Relaxed structures: Ga2AlPAs2

Films of Ga2AlPAs2 with (11-20) faces were cut to different thicknesses. Each has the bulk's composition, and bare surfaces. Indices refer to the conventional cell of the ordered crystal (P3m1). The in-plane lattice was held at the bulk's, and all atoms relaxed.

The (11-20) surface of Ga2AlPAs2 (P3m1), 4.0 Å film, relaxed in PBE (VASP):
12
Lattice="9.8004 0 0 0 6.9401 0 0 0 15.0028" pbc="T T F"
As 2.317 3.614 6.205
As 5.612 5.985 6.212
P 8.847 1.345 6.406
Ga 0.095 3.292 7.216
Ga 3.387 5.6 7.203
Al 6.693 0.986 7.266
Al 6.693 4.456 7.736
Ga 3.387 2.13 7.8
Ga 0.095 6.762 7.787
P 8.847 4.815 8.596
As 2.317 0.143 8.798
As 5.612 2.515 8.791

The (11-20) surface of Ga2AlPAs2 (P3m1), 6.0 Å film, relaxed in PBE (VASP):
18
Lattice="9.8004 0 0 0 6.9401 0 0 0 17.0056" pbc="T T F"
As 2.422 3.441 6.217
As 5.784 5.755 6.237
P 8.978 1.172 6.372
Ga 3.403 5.611 6.84
Al 6.707 0.982 6.892
Ga 0.063 3.293 6.899
As 2.314 0.158 8.503
Ga 9.6 0.169 8.503
Ga 3.09 2.543 8.503
As 5.614 2.503 8.503
P 8.866 4.781 8.503
Al 6.459 4.861 8.503
Al 6.707 0.982 10.113
Ga 0.063 3.293 10.106
Ga 3.403 5.611 10.165
P 8.978 1.172 10.634
As 2.422 3.441 10.789
As 5.784 5.755 10.768

The (11-20) surface of Ga2AlPAs2 (P3m1), 8.0 Å film, relaxed in PBE (VASP):
24
Lattice="9.8004 0 0 0 6.9401 0 0 0 19.0084" pbc="T T F"
As 2.419 3.436 6.186
As 5.773 5.765 6.19
P 8.993 1.166 6.396
Ga 3.427 5.556 6.922
Al 6.744 0.926 6.991
Ga 0.104 3.257 7.013
Ga 9.66 0.094 8.426
Ga 3.175 2.444 8.358
Al 6.5 4.775 8.352
As 2.352 0.102 8.552
As 5.668 2.443 8.561
P 8.89 4.736 8.554
As 5.668 5.913 10.448
P 8.89 1.266 10.454
As 2.352 3.572 10.456
Ga 9.66 3.564 10.582
Al 6.5 1.305 10.656
Ga 3.175 5.914 10.65
Al 6.744 4.396 12.017
Ga 0.104 6.727 11.995
Ga 3.427 2.086 12.086
P 8.993 4.636 12.612
As 5.773 2.295 12.819
As 2.419 6.906 12.823
